Relaxed structures: GaAlAsBi

Biaxial strain was applied to GaAlAsBi in the (11-20) plane. Positive strain is tensile. Indices refer to the conventional cell of the ordered crystal (R3m). The atoms and the rest of the lattice relaxed, so that the only stress is the imposed one.

GaAlAsBi (R3m), -0.5% biaxial strain in the (11-20) plane, relaxed in PBE (VASP):
{"group": "Cm", "cell": {"a": 7.435, "b": 4.329, "c": 7.451, "beta": 109.43}, "sites": [["Al", "2a", 0.0081, 0, 0.0224], ["As", "2a", 0.1247, 0, 0.3749], ["Bi", "2a", 0.1238, 0.5, 0.8732], ["Ga", "2a", 0.4934, 0, 0.4795]]}

GaAlAsBi (R3m), +0.5% biaxial strain in the (11-20) plane, relaxed in PBE (VASP):
{"group": "Cm", "cell": {"a": 7.51, "b": 4.3, "c": 7.526, "beta": 109.43}, "sites": [["Al", "2a", 0.4928, 0.5, 0.9768], ["As", "2a", 0.3751, 0.5, 0.6259], ["Bi", "2a", 0.3751, 0, 0.1272], ["Ga", "2a", 0.007, 0.5, 0.5201]]}

GaAlAsBi (R3m), +1% biaxial strain in the (11-20) plane, relaxed in PBE (VASP):
{"group": "Cm", "cell": {"a": 7.547, "b": 4.285, "c": 7.564, "beta": 109.43}, "sites": [["Al", "2a", 0.4932, 0.5, 0.9764], ["As", "2a", 0.3751, 0.5, 0.6263], ["Bi", "2a", 0.3745, 0, 0.1273], ["Ga", "2a", 0.0072, 0.5, 0.5199]]}

GaAlAsBi (R3m), +1% biaxial strain in the (11-20) plane, other dimensions held, relaxed in PBE (VASP):
{"group": "Cm", "cell": {"a": 7.547, "b": 4.314, "c": 7.564, "beta": 109.43}, "sites": [["Al", "2a", 0.4929, 0.5, 0.9768], ["As", "2a", 0.3752, 0.5, 0.6263], ["Bi", "2a", 0.3749, 0, 0.1269], ["Ga", "2a", 0.007, 0.5, 0.52]]}
